Relaxed structures: Au4In

Films of Au4In with (100) faces were cut to different thicknesses. Each has the bulk's composition, and bare surfaces. Indices refer to the conventional cell of the ordered crystal (I4/m). On the cubic axes of the simpler crystal in which In and Au aren't told apart, (100) is of the type {310}. The in-plane lattice was held at the bulk's, and all atoms relaxed.

Au4In (I4/m), relaxed in r2SCAN+D3(BJ):
{"group": "I4/m", "cell": {"a": 6.578, "c": 4.126}, "sites": [["Au", "8h", 0.1037, 0.6984, 0.5], ["In", "2a", 0, 0, 0]]}

The (100) surface of Au4In (I4/m), 6.6 Å film, relaxed in r2SCAN:
10
Lattice="6.62 0 0 0 4.1508 0 0 0 18.8887" pbc="T T F"
Au 5.983 2.075 6.862
Au 1.207 0 7.118
In 3.171 2.075 7.257
Au 5.26 0 8.509
Au 0.65 2.075 9.411
Au 2.66 0 9.478
Au 4.67 2.075 10.38
In 0.139 0 11.632
Au 2.103 2.075 11.77
Au 3.947 0 12.026

The (100) surface of Au4In (I4/m), 6.6 Å film, relaxed in PBEsol:
10
Lattice="6.5604 0 0 0 4.1145 0 0 0 18.8887" pbc="T T F"
Au 5.947 2.057 6.856
Au 1.2 0 7.178
In 3.169 2.057 7.379
Au 5.19 0 8.497
Au 0.653 2.057 9.35
Au 2.627 0 9.539
Au 4.65 2.057 10.392
In 0.111 0 11.509
Au 2.08 2.057 11.71
Au 3.893 0 12.032

The (100) surface of Au4In (I4/m), 6.6 Å film, relaxed in r2SCAN+D3(BJ):
10
Lattice="6.5778 0 0 0 4.1265 0 0 0 18.8887" pbc="T T F"
Au 5.972 2.063 6.843
Au 1.235 0 7.101
In 3.182 2.063 7.275
Au 5.235 0 8.501
Au 0.646 2.063 9.402
Au 2.643 0 9.487
Au 4.631 2.063 10.387
In 0.107 0 11.614
Au 2.054 2.063 11.787
Au 3.894 0 12.046

The (100) surface of Au4In (I4/m), 9.9 Å film, relaxed in r2SCAN:
15
Lattice="6.62 0 0 0 4.1508 0 0 0 22.1784" pbc="T T F"
Au 6.15 2.075 6.864
Au 1.333 0 7.237
In 3.249 2.075 7.153
Au 4.927 0 8.163
Au 0.823 2.075 9.35
Au 2.649 0 9.865
Au 4.6 2.075 10.133
In 0 0 11.089
Au 2.02 2.075 12.046
Au 3.971 0 12.313
Au 5.797 2.075 12.828
Au 1.693 0 14.015
Au 5.287 0 14.941
In 3.371 2.075 15.025
Au 0.47 2.075 15.314

The (100) surface of Au4In (I4/m), 9.9 Å film, relaxed in PBEsol:
15
Lattice="6.5604 0 0 0 4.1145 0 0 0 22.1784" pbc="T T F"
Au 6.103 2.057 6.865
Au 1.32 0 7.291
In 3.253 2.057 7.32
Au 5.007 0 8.268
Au 0.803 2.057 9.34
Au 2.641 0 9.858
Au 4.556 2.057 10.2
In 0 0 11.089
Au 2.005 2.057 11.979
Au 3.92 0 12.32
Au 5.757 2.057 12.838
Au 1.554 0 13.911
Au 5.24 0 14.887
In 3.307 2.057 14.858
Au 0.457 2.057 15.314

The (100) surface of Au4In (I4/m), 9.9 Å film, relaxed in r2SCAN+D3(BJ):
15
Lattice="6.5778 0 0 0 4.1265 0 0 0 22.1784" pbc="T T F"
Au 6.118 2.063 6.844
Au 1.349 0 7.235
In 3.257 2.063 7.18
Au 4.946 0 8.211
Au 0.801 2.063 9.339
Au 2.629 0 9.861
Au 4.564 2.063 10.164
In 0 0 11.089
Au 2.013 2.063 12.015
Au 3.949 0 12.317
Au 5.776 2.063 12.839
Au 1.632 0 13.968
Au 5.229 0 14.943
In 3.32 2.063 14.999
Au 0.46 2.063 15.334

The (100) surface of Au4In (I4/m), 13.2 Å film, relaxed in r2SCAN:
20
Lattice="6.62 0 0 0 4.1508 0 0 0 25.4682" pbc="T T F"
In 3.507 2.075 6.922
Au 6.435 2.075 6.91
Au 1.64 0 7.141
Au 5.028 0 8.002
Au 1.478 2.075 9.17
Au 5.044 2.075 9.957
Au 3.143 0 10.148
In 0.192 0 10.741
Au 2.272 2.075 11.952
Au 5.891 2.075 12.644
Au 4.039 0 12.825
Au 1.038 0 13.516
In 3.118 2.075 14.727
Au 0.167 2.075 15.32
Au 4.886 0 15.511
Au 1.832 0 16.298
Au 4.902 2.075 17.466
Au 1.67 2.075 18.328
In 6.422 0 18.546
Au 3.495 0 18.559

The (100) surface of Au4In (I4/m), 13.2 Å film, relaxed in PBEsol:
20
Lattice="6.5604 0 0 0 4.1145 0 0 0 25.4682" pbc="T T F"
Au 6.133 2.057 6.867
Au 1.367 0 7.29
In 3.286 2.057 7.323
Au 5.026 0 8.276
Au 0.864 2.057 9.31
Au 2.702 0 9.907
Au 4.631 2.057 10.25
In 6.523 0 11.006
Au 2.115 2.057 11.877
Au 4.009 0 12.451
Au 5.832 2.057 13.017
Au 1.166 0 13.591
In 3.318 2.057 14.462
Au 5.21 0 15.218
Au 0.578 2.057 15.561
Au 2.416 0 16.158
Au 4.815 2.057 17.192
In 6.554 0 18.145
Au 1.913 2.057 18.178
Au 3.708 0 18.601

The (100) surface of Au4In (I4/m), 13.2 Å film, relaxed in r2SCAN+D3(BJ):
20
Lattice="6.5778 0 0 0 4.1265 0 0 0 25.4682" pbc="T T F"
Au 6.385 2.063 6.898
In 3.492 2.063 6.952
Au 1.632 0 7.165
Au 5.017 0 8.049
Au 1.42 2.063 9.184
Au 4.984 2.063 9.997
Au 3.09 0 10.141
In 0.171 0 10.77
Au 2.242 2.063 11.944
Au 5.855 2.063 12.669
Au 4.012 0 12.799
Au 1.047 0 13.524
In 3.118 2.063 14.699
Au 0.199 2.063 15.328
Au 4.883 0 15.471
Au 1.869 0 16.284
Au 4.85 2.063 17.419
Au 1.656 2.063 18.303
In 6.375 0 18.516
Au 3.482 0 18.57
